Ta2Mn (I4/mmm)

The starting structure is a calculated one from the Alexandria database (agm001907166).

How was it computed?
We optimised the atoms and lattice with plane-wave r2SCAN in our DFT code, keeping the symmetry. For comparison we relaxed it with the hybrid HSE06 (our DFT code), PBEsol (our DFT code) and the hybrid HSEsol+SOC (our DFT code).

Computing times, on virtual CPUs of a shared AMD EPYC server
Method | k-points | One run
r2SCAN (our DFT code) | 13×13×13 | 33 s on 1 CPU
r2SCAN (VASP) | 13×13×13 | not given
PBEsol (our DFT code) | 13×13×13 | 21 s on 1 CPU
rMS-RPBEl (VASP) | 13×13×13 | not given
LAK (VASP) | 13×13×13 | not given
HSE06 (our DFT code) | 11×11×11 | 25 s on 6 CPUs
HSEsol+SOC (our DFT code) | 11×11×11 | 79 s on 16 CPUs
RPA@r2SCAN (VASP) | n/a | not given
PBEsol+DMFT (w2dynamics) | 20×20×20 | not given
One run is the wall time to compute the 3-atom cell from scratch, at fixed geometry with those k-points, plus any analysis of its bands, orbitals and charges, which differs between methods. The RPA's time for a cell covers about twenty starts of its program, on the primitive cell and several k-meshes, which count as one run. DMFT's k-points and times are for primitive cells, which can have fewer atoms, and one run covers its bands and all the iterations of its loop.

The properties listed below are for a state with no moment on Mn. The formation energy's elemental references include antiferromagnetic fcc Mn. HSE06 tends to make a metal's bands too wide and its moments too large, so a GGA is often nearer to measurement. HSEsol+SOC tends to make a metal's bands too wide and its moments too large, so a GGA is often nearer to measurement. HSEsol is HSE06's screened hybrid on PBEsol in place of PBE. The density of states is a broadened average over interpolated bands, and can be 20% or more from the value at the Fermi level itself.

Where are the atoms?
The crystal is tetragonal (I4/mmm). Its primitive cell in extended XYZ format, in Å:
3
Lattice="0 -3.0896 0 -3.0896 0 0 1.5448 -1.5448 -4.8696" pbc="T T T"
Mn 0 0 0
Ta -1.545 -1.545 -1.507
Ta 0 -3.09 -3.363

What does the calculation predict?
Formation energy (eV/atom): r2SCAN gives −0.079, HSE06 gives 0.250, PBEsol gives −0.172
Volume per atom (Å³): r2SCAN gives 15.49, HSE06 gives 15.54, PBEsol gives 15.19, HSEsol+SOC gives 15.18
Bulk modulus (GPa): r2SCAN gives 236, HSE06 gives 237, PBEsol gives 241
Density of states at E_F (states/eV per atom): r2SCAN gives 0.34, HSE06 gives 0.26, PBEsol gives 0.39, HSEsol+SOC gives 0.26
Shear modulus (GPa): r2SCAN gives 112, HSE06 gives 137, PBEsol gives 101
Debye temperature from elasticity (K): r2SCAN gives 365, HSE06 gives 403, PBEsol gives 347

It has no band gap in r2SCAN, and the states at the Fermi level are mainly Ta d and Mn d. It has none in HSE06 or HSEsol+SOC either. Dynamical mean-field theory (PBEsol+DMFT in w2dynamics; U = 6 eV and J = 0.76 eV on Mn d) describes the paramagnet at 600 K. Such results depend on U and J. The paramagnet is a Fermi liquid. It has a mass enhancement of 1.1 and no large unscreened d moment.

What is known of its stability?
At 0 K, PBEsol finds no imaginary vibration at the zone centre. The RPA's numerical error is about 5 meV per atom in a crystal with a clear gap and 15 in one without, or at times three times that, so it doesn't resolve smaller differences. Its formation energies count from magnetic elements whose own energies can be 0.1 to 0.2 eV per atom off. In RPA@r2SCAN (VASP), at the r2SCAN geometry, this crystal's formation energy from the elements is −0.167 eV/atom.